Relaxed structures: CdIn2O4

In CdIn2O4, a fraction x of the Cd atoms was replaced by Zn. Every composition used one cell of 14 atoms with 2 of these sites, and the atoms and the lattice relaxed.

CdIn2O4 (Fd-3m), relaxed in PBEsol (VASP):
{"group": "Fd-3m", "origin": 2, "cell": {"a": 9.209}, "sites": [["Cd", "8a", 0.125, 0.125, 0.125], ["In", "16d", 0, 0, 0.5], ["O", "32e", 0.0129, 0.0129, 0.7371]]}

ZnCdIn4O8 (F-43m), relaxed in PBEsol (VASP):
{"group": "F-43m", "cell": {"a": 9.078}, "sites": [["Cd", "4b", 0, 0, 0.5], ["In", "16e", 0.1247, 0.1247, 0.8753], ["O", "16e", 0.1188, 0.1188, 0.1188], ["O", "16e", 0.1377, 0.1377, 0.6377], ["Zn", "4c", 0.25, 0.25, 0.25]]}

ZnCdIn4O8 (F-43m), relaxed in WC (Quantum ESPRESSO):
{"group": "F-43m", "cell": {"a": 9.06}, "sites": [["Cd", "4b", 0, 0, 0.5], ["In", "16e", 0.1247, 0.1247, 0.8753], ["O", "16e", 0.1187, 0.1187, 0.1187], ["O", "16e", 0.1378, 0.1378, 0.6378], ["Zn", "4c", 0.25, 0.25, 0.25]]}

ZnIn2O4 (Fd-3m), relaxed in WC (Quantum ESPRESSO):
{"group": "Fd-3m", "origin": 2, "cell": {"a": 8.921}, "sites": [["In", "16d", 0, 0, 0.5], ["O", "32e", 0.0058, 0.0058, 0.7442], ["Zn", "8a", 0.125, 0.125, 0.125]]}

ZnIn2O4 (Fd-3m), relaxed in LDA (CP2K):
{"group": "Fd-3m", "origin": 2, "cell": {"a": 8.872}, "sites": [["In", "16d", 0, 0, 0.5], ["O", "32e", 0.0053, 0.0053, 0.7447], ["Zn", "8a", 0.125, 0.125, 0.125]]}
